Relaxed structures: LiScAuSn

In LiScAuSn, every Sc atom was replaced by Zn or In. Each began in the structure of LiScAuSn, and the atoms and the lattice relaxed within its symmetry.

LiScAuSn (F-43m), unstable to distortion according to a learned potential, relaxed in r2SCAN+SOC (our DFT code):
{"group": "F-43m", "cell": {"a": 6.652}, "sites": [["Au", "4d", 0.25, 0.25, 0.75], ["Li", "4c", 0.25, 0.25, 0.25], ["Sc", "4b", 0, 0, 0.5], ["Sn", "4a", 0, 0, 0]]}

LiZnAuSn (F-43m), unstable to distortion according to a learned potential, relaxed in r2SCAN+SOC (our DFT code):
{"group": "F-43m", "cell": {"a": 6.522}, "sites": [["Au", "4d", 0.25, 0.25, 0.75], ["Li", "4c", 0.25, 0.25, 0.25], ["Sn", "4a", 0, 0, 0], ["Zn", "4b", 0, 0, 0.5]]}

LiInAuSn (F-43m), unstable to distortion according to a learned potential, relaxed in r2SCAN+SOC (our DFT code):
{"group": "F-43m", "cell": {"a": 6.874}, "sites": [["Au", "4d", 0.25, 0.25, 0.75], ["In", "4b", 0, 0, 0.5], ["Li", "4c", 0.25, 0.25, 0.25], ["Sn", "4a", 0, 0, 0]]}

LiZnAuSn (F-43m), held on the lattice of LiScAuSn, relaxed in r2SCAN (our DFT code):
{"group": "F-43m", "cell": {"a": 6.663}, "sites": [["Au", "4d", 0.25, 0.25, 0.75], ["Li", "4c", 0.25, 0.25, 0.25], ["Sn", "4a", 0, 0, 0], ["Zn", "4b", 0, 0, 0.5]]}

LiZnAuSn (F-43m), held on the lattice of LiScAuSn, relaxed in PBEsol (GPAW):
{"group": "F-43m", "cell": {"a": 6.618}, "sites": [["Au", "4d", 0.25, 0.25, 0.75], ["Li", "4c", 0.25, 0.25, 0.25], ["Sn", "4a", 0, 0, 0], ["Zn", "4b", 0, 0, 0.5]]}

LiZnAuSn (F-43m), held on the lattice of LiScAuSn, relaxed in r2SCAN+SOC (our DFT code):
{"group": "F-43m", "cell": {"a": 6.652}, "sites": [["Au", "4d", 0.25, 0.25, 0.75], ["Li", "4c", 0.25, 0.25, 0.25], ["Sn", "4a", 0, 0, 0], ["Zn", "4b", 0, 0, 0.5]]}
